Relaxed structures: CsZn4P3

In CsZn4P3, one Zn atom in 16 was replaced by Al, Cd or Bi. All runs used one cell of 32 atoms, in which the atoms and the lattice relaxed.

CsZn4P3 (P4/mmm), relaxed in r2SCAN+D3(BJ):
{"group": "P4/mmm", "cell": {"a": 4.03, "c": 10.293}, "sites": [["Cs", "1a", 0, 0, 0], ["P", "1b", 0, 0, 0.5], ["P", "2h", 0.5, 0.5, 0.2243], ["Zn", "4i", 0, 0.5, 0.3481]]}

Al substituting for Zn in CsZn4P3 (P4/mmm), 1 in 16, relaxed in r2SCAN:
32
Lattice="0 8.2461 0 -8.1961 0 0 4.098 4.123 10.2201" pbc="T T T"
P -6.156 6.185 2.32
P -2.04 6.185 2.32
P -6.2 2.062 2.391
P -1.996 2.062 2.391
Zn -4.098 2.062 3.644
Zn -6.113 4.165 3.597
Zn -2.083 4.165 3.597
Zn -4.098 6.185 3.552
Zn 0 6.185 3.6
Zn -6.113 8.205 3.597
Zn -2.083 8.205 3.597
Al 0 2.062 3.697
P -4.098 4.127 5.104
P 0 4.084 5.078
P -4.098 8.242 5.104
P 0 8.285 5.078
Zn -2.048 4.111 6.627
Zn 2.048 4.111 6.627
Zn -4.098 6.185 6.628
Zn 0 6.185 6.585
Zn -2.048 8.258 6.627
Zn 2.048 8.258 6.627
Zn -4.098 10.308 6.634
Zn 0 10.308 6.673
P -2.031 6.185 7.84
P 2.031 6.185 7.84
P -2.053 10.308 7.885
P 2.053 10.308 7.885
Cs -4.098 4.119 10.191
Cs 0 4.129 10.216
Cs -4.098 8.25 10.191
Cs 0 8.24 10.216

Al substituting for Zn in CsZn4P3 (P4/mmm), 1 in 16, relaxed in PBEsol:
32
Lattice="0 8.1725 0 -8.1292 0 0 4.0646 4.0863 10.0194" pbc="T T T"
P -6.104 6.129 2.213
P -2.026 6.129 2.213
P -6.141 2.043 2.285
P -1.988 2.043 2.285
Zn -6.065 4.128 3.51
Zn -2.064 4.128 3.51
Zn -4.065 6.129 3.469
Zn 0 6.129 3.503
Zn -6.065 8.131 3.51
Zn -2.064 8.131 3.51
Zn -4.065 2.043 3.556
Al 0 2.043 3.601
P -4.065 4.094 5.007
P 0 4.061 4.984
P -4.065 8.165 5.007
P 0 8.198 4.984
Zn -2.032 4.076 6.515
Zn 2.032 4.076 6.515
Zn -4.065 6.129 6.517
Zn 0 6.129 6.48
Zn -2.032 8.183 6.515
Zn 2.032 8.183 6.515
Zn -4.065 10.216 6.515
Zn 0 10.216 6.558
P -2.016 6.129 7.749
P 2.016 6.129 7.749
P -2.036 10.216 7.786
P 2.036 10.216 7.786
Cs -4.065 4.081 9.987
Cs 0 4.092 10.015
Cs -4.065 8.177 9.987
Cs 0 8.167 10.015

Al substituting for Zn in CsZn4P3 (P4/mmm), 1 in 16, relaxed in r2SCAN+D3(BJ):
32
Lattice="0 8.1883 0 -8.1389 0 0 4.0694 4.0942 10.0988" pbc="T T T"
P -6.155 2.047 2.332
P -1.984 2.047 2.332
P -6.113 6.141 2.261
P -2.026 6.141 2.261
Zn -6.071 4.136 3.544
Zn -2.067 4.136 3.544
Zn -4.069 6.141 3.5
Zn 0 6.141 3.547
Zn -6.071 8.147 3.544
Zn -2.067 8.147 3.544
Zn -4.069 2.047 3.588
Al 0 2.047 3.639
P -4.069 4.099 5.045
P 0 4.058 5.018
P -4.069 8.184 5.045
P 0 8.225 5.018
Zn 0 6.141 6.513
Zn -2.034 4.082 6.56
Zn 2.034 4.082 6.56
Zn -4.069 6.141 6.562
Zn -2.034 8.2 6.56
Zn 2.034 8.2 6.56
Zn -4.069 10.235 6.566
Zn 0 10.235 6.603
P -2.016 6.141 7.778
P 2.016 6.141 7.778
P -2.038 10.235 7.822
P 2.038 10.235 7.822
Cs -4.069 4.092 10.07
Cs 0 4.103 10.095
Cs -4.069 8.19 10.07
Cs 0 8.179 10.095

Al substituting for Zn in CsZn4P3 (P4/mmm), 1 in 16, relaxed in HSE06:
32
Lattice="0 8.3091 0 -8.2512 0 0 4.1256 4.1545 10.2772" pbc="T T T"
P -6.193 6.232 2.33
P -2.059 6.232 2.33
P -6.254 2.077 2.405
P -1.998 2.077 2.405
Zn -6.157 4.195 3.613
Zn -2.094 4.195 3.613
Zn -4.126 6.232 3.579
Zn 0 6.232 3.603
Zn -6.157 8.268 3.613
Zn -2.094 8.268 3.613
Zn -4.126 2.077 3.658
Al 0 2.077 3.718
P 0 4.108 5.102
P -4.126 4.156 5.131
P -4.126 8.307 5.131
P 0 8.356 5.102
Zn 0 6.232 6.633
Zn -2.063 4.141 6.666
Zn 2.063 4.141 6.666
Zn -4.126 6.232 6.659
Zn -2.063 8.322 6.666
Zn 2.063 8.322 6.666
Zn -4.126 10.386 6.671
Zn 0 10.386 6.726
P -2.048 6.232 7.886
P 2.048 6.232 7.886
P -2.069 10.386 7.935
P 2.069 10.386 7.935
Cs -4.126 4.15 10.25
Cs -4.126 8.314 10.25
Cs 0 4.159 10.273
Cs 0 8.305 10.273

Cd substituting for Zn in CsZn4P3 (P4/mmm), 1 in 16, relaxed in r2SCAN:
32
Lattice="0 8.1475 0 -8.1933 0 0 4.0967 4.0738 10.4367" pbc="T T T"
Cs 0 4.075 0.004
Cs 0 8.147 0.004
P -6.024 2.037 2.322
P -2.169 2.037 2.322
P -6.155 6.111 2.371
P -2.038 6.111 2.371
Cd 0 2.037 3.642
Zn -6.091 4.08 3.619
Zn -2.102 4.08 3.619
Zn -4.097 6.111 3.619
Zn -6.091 8.142 3.619
Zn -2.102 8.142 3.619
Zn -4.097 2.037 3.691
Zn 0 6.111 3.671
P -4.097 4.088 5.225
P -4.097 8.133 5.225
P 0 4.152 5.27
P 0 8.069 5.27
Zn -2.04 4.088 6.794
Zn 2.04 4.088 6.794
Zn -4.097 6.111 6.809
Zn -2.04 8.133 6.794
Zn 2.04 8.133 6.794
Zn -4.097 10.184 6.776
Zn 0 10.184 6.81
Zn 0 6.111 6.87
P -2.058 10.184 8.039
P 2.058 10.184 8.039
P -2.068 6.111 8.09
P 2.068 6.111 8.09
Cs 0 8.168 10.403
Cs 0 12.201 10.403

Cd substituting for Zn in CsZn4P3 (P4/mmm), 1 in 16, relaxed in PBEsol:
32
Lattice="0 8.0734 0 -8.1111 0 0 4.0556 4.0367 10.2361" pbc="T T T"
Cs 0 4.037 0.008
Cs 0 8.073 0.008
P -5.962 2.018 2.224
P -2.149 2.018 2.224
P -6.091 6.055 2.259
P -2.02 6.055 2.259
Zn -6.04 4.045 3.534
Zn -2.072 4.045 3.534
Zn -4.056 6.055 3.53
Zn -6.04 8.065 3.534
Zn -2.072 8.065 3.534
Zn -4.056 2.018 3.616
Cd 0 2.018 3.557
Zn 0 6.055 3.565
P -4.056 4.057 5.126
P -4.056 8.054 5.126
P 0 4.122 5.166
P 0 7.988 5.166
Zn -2.025 4.053 6.681
Zn 2.025 4.053 6.681
Zn -4.056 6.055 6.699
Zn -2.025 8.057 6.681
Zn 2.025 8.057 6.681
Zn -4.056 10.092 6.662
Zn 0 10.092 6.678
Zn 0 6.055 6.768
P -2.035 10.092 7.938
P 2.035 10.092 7.938
P -2.047 6.055 8
P 2.047 6.055 8
Cs 0 8.096 10.2
Cs 0 12.087 10.2

Cd substituting for Zn in CsZn4P3 (P4/mmm), 1 in 16, relaxed in r2SCAN+D3(BJ):
32
Lattice="0 8.0909 0 -8.1341 0 0 4.067 4.0455 10.3162" pbc="T T T"
Cs 0 4.047 0.003
Cs 0 8.09 0.003
P -5.978 2.023 2.266
P -2.156 2.023 2.266
P -6.109 6.068 2.312
P -2.025 6.068 2.312
Zn -4.067 2.023 3.644
Cd 0 2.023 3.586
Zn -6.051 4.052 3.568
Zn -2.083 4.052 3.568
Zn -4.067 6.068 3.569
Zn 0 6.068 3.611
Zn -6.051 8.085 3.568
Zn -2.083 8.085 3.568
P -4.067 4.061 5.166
P 0 4.125 5.208
P 0 8.011 5.208
P -4.067 8.075 5.166
Zn -2.028 4.06 6.726
Zn 2.028 4.06 6.726
Zn -4.067 6.068 6.743
Zn -2.028 8.076 6.726
Zn 2.028 8.076 6.726
Zn -4.067 10.114 6.709
Zn 0 10.114 6.733
Zn 0 6.068 6.803
P -2.052 6.068 8.028
P 2.052 6.068 8.028
P -2.042 10.114 7.975
P 2.042 10.114 7.975
Cs 0 8.115 10.284
Cs 0 12.113 10.284

Cd substituting for Zn in CsZn4P3 (P4/mmm), 1 in 16, relaxed in HSE06:
32
Lattice="0 8.2122 0 -8.2554 0 0 4.1277 4.1061 10.477" pbc="T T T"
Cs 0 4.107 0
Cs 0 8.211 0
P -6.078 2.053 2.334
P -2.178 2.053 2.334
P -6.2 6.159 2.378
P -2.056 6.159 2.378
Zn -6.143 4.112 3.631
Zn -2.112 4.112 3.631
Zn -4.128 6.159 3.633
Zn -6.143 8.206 3.631
Zn -2.112 8.206 3.631
Zn -4.128 2.053 3.7
Cd 0 2.053 3.653
Zn 0 6.159 3.678
P -4.128 4.119 5.244
P -4.128 8.199 5.244
P 0 4.178 5.285
P 0 8.141 5.285
Zn -2.056 4.119 6.823
Zn 2.056 4.119 6.823
Zn -4.128 6.159 6.838
Zn -2.056 8.2 6.823
Zn 2.056 8.2 6.823
Zn -4.128 10.265 6.81
Zn 0 10.265 6.839
Zn 0 6.159 6.892
P -2.081 6.159 8.119
P 2.081 6.159 8.119
P -2.072 10.265 8.075
P 2.072 10.265 8.075
Cs 0 8.227 10.45
Cs 0 12.303 10.45

Bi substituting for Zn in CsZn4P3 (P4/mmm), 1 in 16, relaxed in r2SCAN:
32
Lattice="0 8.4928 0 -8.2472 0 0 4.1236 4.2464 10.2514" pbc="T T T"
P -6.166 6.37 2.263
P -2.081 6.37 2.263
P -5.997 2.123 2.365
P -2.25 2.123 2.365
Zn -6.049 4.344 3.536
Zn -2.198 4.344 3.536
Zn 0 6.37 3.51
Zn -6.049 8.395 3.536
Zn -2.198 8.395 3.536
Zn -4.124 6.37 3.607
Zn -4.124 2.123 3.825
Bi 0 2.123 3.873
P -4.124 4.31 5.132
P -4.124 8.429 5.132
P 0 4.558 5.159
P 0 8.181 5.159
Zn -4.124 10.616 6.463
Zn -2.036 4.297 6.648
Zn 2.036 4.297 6.648
Zn -4.124 6.37 6.609
Zn -2.036 8.442 6.648
Zn 2.036 8.442 6.648
Zn 0 6.37 6.847
Zn 0 10.616 6.86
P -2.114 10.616 7.802
P 2.114 10.616 7.802
P -2.109 6.37 7.949
P 2.109 6.37 7.949
Cs -4.124 4.243 10.226
Cs 0 4.229 10.2
Cs -4.124 8.497 10.226
Cs 0 8.51 10.2

Bi substituting for Zn in CsZn4P3 (P4/mmm), 1 in 16, relaxed in PBEsol:
32
Lattice="0 8.3938 0 -8.18 0 0 4.09 4.1969 10.0576" pbc="T T T"
P -6.111 6.295 2.163
P -2.069 6.295 2.163
P -5.923 2.098 2.254
P -2.257 2.098 2.254
Zn 0 6.295 3.395
Zn -6.01 4.288 3.46
Zn -2.17 4.288 3.46
Zn -4.09 6.295 3.528
Zn -6.01 8.302 3.46
Zn -2.17 8.302 3.46
Bi 0 2.098 3.743
Zn -4.09 2.098 3.751
P -4.09 4.257 5.045
P -4.09 8.333 5.045
P 0 4.508 5.063
P 0 8.083 5.063
Zn -4.09 10.492 6.383
Zn -2.025 4.241 6.542
Zn 2.025 4.241 6.542
Zn -4.09 6.295 6.505
Zn -2.025 8.35 6.542
Zn 2.025 8.35 6.542
Zn 0 10.492 6.701
Zn 0 6.295 6.756
P -2.091 10.492 7.717
P 2.091 10.492 7.717
P -2.095 6.295 7.859
P 2.095 6.295 7.859
Cs -4.09 4.192 10.034
Cs -4.09 8.399 10.034
Cs 0 8.422 9.999
Cs 0 12.563 9.999

Bi substituting for Zn in CsZn4P3 (P4/mmm), 1 in 16, relaxed in r2SCAN+D3(BJ):
32
Lattice="0 8.4352 0 -8.1851 0 0 4.0925 4.2176 10.1203" pbc="T T T"
P -6.116 6.326 2.202
P -2.07 6.326 2.202
P -5.947 2.109 2.297
P -2.238 2.109 2.297
Zn 0 6.326 3.44
Zn -6.01 4.314 3.481
Zn -2.175 4.314 3.481
Zn -6.01 8.339 3.481
Zn -2.175 8.339 3.481
Zn -4.093 6.326 3.561
Zn -4.093 2.109 3.769
Bi 0 2.109 3.802
P -4.093 4.279 5.068
P 0 4.53 5.093
P 0 8.123 5.093
P -4.093 8.374 5.068
Zn -4.093 10.544 6.4
Zn -4.093 6.326 6.535
Zn -2.023 4.266 6.579
Zn 2.023 4.266 6.579
Zn -2.023 8.386 6.579
Zn 2.023 8.386 6.579
Zn 0 6.326 6.775
Zn 0 10.544 6.763
P -2.096 10.544 7.736
P 2.096 10.544 7.736
P -2.095 6.326 7.881
P 2.095 6.326 7.881
Cs -4.093 4.217 10.1
Cs -4.093 8.436 10.1
Cs 0 8.462 10.063
Cs 0 12.626 10.063
